Relaxed structures: La2H5

One point defect at a time was put into La2H5: H interstitial; C interstitial; O interstitial. The perfect cell has 28 atoms. Its lattice was held, and the atoms relaxed.

La2H5 (I41/amd), relaxed in r2SCAN:
{"group": "I4_1/amd", "origin": 2, "cell": {"a": 5.589, "c": 11.339}, "sites": [["H", "4a", 0, 0.25, 0.875], ["H", "16f", 0.2303, 0, 0.5], ["La", "8e", 0, 0.25, 0.1208]]}

A neutral H interstitial in La2H5 (I41/amd), 28-atom cell, relaxed in r2SCAN:
{"group": "C222", "cell": {"a": 7.904, "b": 11.339, "c": 7.904}, "sites": [["H", "2b", 0, 0.5, 0], ["H", "2c", 0, 0.5, 0.5], ["H", "2d", 0, 0, 0.5], ["H", "4k", 0.25, 0.25, 0.7541], ["H", "8l", 0.0099, 0.1231, 0.2426], ["H", "8l", 0.0124, 0.3699, 0.2521], ["H", "8l", 0.2406, 0.1228, 0.0104], ["H", "8l", 0.249, 0.3699, 0.4882], ["La", "4g", 0, 0.2516, 0], ["La", "4h", 0, 0.2481, 0.5], ["La", "8l", 0.2469, 0.4949, 0.7475]]}

A neutral H interstitial in La2H5 (I41/amd), 28-atom cell, relaxed in PBEsol:
{"group": "C222", "cell": {"a": 7.791, "b": 11.233, "c": 7.791}, "sites": [["H", "2b", 0, 0.5, 0], ["H", "2c", 0, 0.5, 0.5], ["H", "2d", 0, 0, 0.5], ["H", "4k", 0.25, 0.25, 0.7532], ["H", "8l", 0.009, 0.1231, 0.2431], ["H", "8l", 0.0114, 0.3707, 0.2523], ["H", "8l", 0.2417, 0.1229, 0.0095], ["H", "8l", 0.2485, 0.3707, 0.4891], ["La", "4g", 0, 0.2522, 0], ["La", "4h", 0, 0.2479, 0.5], ["La", "8l", 0.2467, 0.4945, 0.7472]]}

A neutral C interstitial in La2H5 (I41/amd), 28-atom cell, relaxed in r2SCAN:
{"group": "C222", "cell": {"a": 7.904, "b": 11.339, "c": 7.904}, "sites": [["C", "2c", 0, 0.5, 0.5], ["H", "2b", 0, 0.5, 0], ["H", "2d", 0, 0, 0.5], ["H", "4k", 0.25, 0.25, 0.7519], ["H", "8l", 0.0132, 0.1239, 0.242], ["H", "8l", 0.0311, 0.3596, 0.2416], ["H", "8l", 0.2367, 0.1407, 0.4748], ["H", "8l", 0.2413, 0.1246, 0.0147], ["La", "4g", 0, 0.2548, 0], ["La", "4h", 0, 0.2604, 0.5], ["La", "8l", 0.2367, 0.4915, 0.7279]]}

A neutral C interstitial in La2H5 (I41/amd), 28-atom cell, relaxed in PBEsol:
{"group": "C222", "cell": {"a": 7.791, "b": 11.233, "c": 7.791}, "sites": [["C", "2c", 0, 0.5, 0.5], ["H", "2b", 0, 0.5, 0], ["H", "2d", 0, 0, 0.5], ["H", "4k", 0.25, 0.25, 0.7535], ["H", "8l", 0.0132, 0.1246, 0.2452], ["H", "8l", 0.0265, 0.3631, 0.2425], ["H", "8l", 0.2374, 0.139, 0.4767], ["H", "8l", 0.2427, 0.1236, 0.0145], ["La", "4g", 0, 0.2549, 0], ["La", "4h", 0, 0.2601, 0.5], ["La", "8l", 0.2378, 0.4911, 0.7295]]}

A neutral O interstitial in La2H5 (I41/amd), 28-atom cell, relaxed in r2SCAN:
29
Lattice="-2.7946 2.7946 5.6695 2.7946 -2.7946 5.6695 5.5892 5.5892 0" pbc="T T T"
H 1.387 1.471 1.277
H 4.058 4.027 1.392
H 5.586 5.536 2.71
H 3.979 1.446 4.128
O 1.41 4.123 4.089
H 4.119 4.09 4.102
H 4.036 6.981 4.06
H 1.474 1.331 4.169
H 7.076 4.098 4.163
La 5.535 5.553 5.506
H 5.593 2.682 5.565
La 2.684 2.844 5.604
La 2.785 8.28 5.643
H -0.178 2.548 5.675
H 2.86 5.642 5.825
H 1.353 -1.349 6.926
H 1.354 1.218 6.972
H 4.153 1.248 6.958
H 4.258 4.222 7.045
H 1.197 4.3 7.021
H 4.294 6.783 7.134
H 2.554 2.956 8.303
La 2.793 -0.062 8.435
La -0.031 2.735 8.364
La 5.528 2.69 8.362
La 2.766 5.529 8.38
H 4.266 4.212 9.733
H 1.246 1.31 9.819
La 2.79 2.766 11.071

A neutral O interstitial in La2H5 (I41/amd), 28-atom cell, relaxed in PBEsol:
29
Lattice="-2.7545 2.7545 5.6166 2.7545 -2.7545 5.6166 5.5091 5.5091 0" pbc="T T T"
H 1.36 1.438 1.262
H 4.018 3.981 1.356
La -0.007 2.691 2.75
H 5.491 5.463 2.704
O 1.396 4.06 4.049
H 3.993 6.866 4.046
H 1.451 1.3 4.141
H 3.939 1.408 4.096
H 4.062 4.036 4.068
H 6.965 4.051 4.13
H 5.498 2.67 5.509
La 5.449 5.463 5.451
H -0.163 2.542 5.632
La 2.657 2.803 5.562
La 2.742 8.155 5.589
H 2.804 5.549 5.768
H 1.343 -1.34 6.854
H 1.339 1.205 6.898
H 4.091 1.231 6.885
H 1.201 4.231 6.958
H 4.182 4.16 6.971
H 4.195 6.716 7.022
H 2.524 2.897 8.223
La -0.032 2.692 8.275
La 5.455 2.659 8.283
La 2.728 5.453 8.311
H 1.231 1.297 9.732
H 4.197 4.146 9.653
La 2.759 2.717 10.971
